Relaxed structures: ZnSiN2

In ZnSiN2, one Zn atom in 9 was replaced by Mg, Al or Cu. All runs used one cell of 36 atoms, in which the atoms and the lattice relaxed.

Mg substituting for Zn in ZnSiN2 (P3m1), 1 in 9, relaxed in PBE (VASP):
{"group": "R3m", "cell": {"a": 9.221, "c": 15.837}, "sites": [["Mg", "3a", 0, 0, 0.1636], ["N", "3a", 0, 0, 0.2995], ["N", "3a", 0, 0, 0.6323], ["N", "3a", 0, 0, 0.9652], ["N", "9b", 0.11, 0.555, 0.7781], ["N", "9b", 0.1109, 0.5555, 0.1126], ["N", "9b", 0.111, 0.2221, 0.7786], ["N", "18c", 0.0003, 0.3334, 0.2988], ["Si", "9b", 0.1107, 0.5553, 0.6738], ["Si", "9b", 0.111, 0.5555, 0.0079], ["Si", "9b", 0.1111, 0.2222, 0.6739], ["Zn", "3a", 0, 0, 0.4981], ["Zn", "3a", 0, 0, 0.8312], ["Zn", "18c", 0, 0.3332, 0.1644]]}

Al substituting for Zn in ZnSiN2 (P3m1), 1 in 9, spin-polarized, relaxed in PBE (VASP):
{"group": "R3m", "cell": {"a": 9.247, "c": 15.679}, "sites": [["Al", "3a", 0, 0, 0.159], ["N", "3a", 0, 0, 0.2901], ["N", "3a", 0, 0, 0.6328], ["N", "3a", 0, 0, 0.9669], ["N", "9b", 0.1061, 0.2122, 0.1151], ["N", "9b", 0.1099, 0.2198, 0.4442], ["N", "9b", 0.1102, 0.5551, 0.447], ["N", "18c", 0.0001, 0.3322, 0.9664], ["Si", "9b", 0.11, 0.555, 0.0048], ["Si", "9b", 0.1109, 0.2217, 0.007], ["Si", "9b", 0.111, 0.222, 0.6742], ["Zn", "3a", 0, 0, 0.499], ["Zn", "3a", 0, 0, 0.8319], ["Zn", "18c", 0.0007, 0.3359, 0.1649]]}

Cu substituting for Zn in ZnSiN2 (P3m1), 1 in 9, spin-polarized, relaxed in PBE (VASP):
{"group": "R3m", "cell": {"a": 9.173, "c": 15.874}, "sites": [["Cu", "3a", 0, 0, 0.1699], ["N", "3a", 0, 0, 0.3019], ["N", "3a", 0, 0, 0.632], ["N", "3a", 0, 0, 0.9639], ["N", "9b", 0.1089, 0.2178, 0.1108], ["N", "9b", 0.1094, 0.5547, 0.1129], ["N", "9b", 0.1109, 0.5554, 0.4447], ["N", "18c", 0.0001, 0.3337, 0.9653], ["Si", "9b", 0.1106, 0.2212, 0.3411], ["Si", "9b", 0.1107, 0.2215, 0.0061], ["Si", "9b", 0.1109, 0.5555, 0.3402], ["Zn", "3a", 0, 0, 0.4981], ["Zn", "3a", 0, 0, 0.8306], ["Zn", "18c", 0.0032, 0.3365, 0.8313]]}
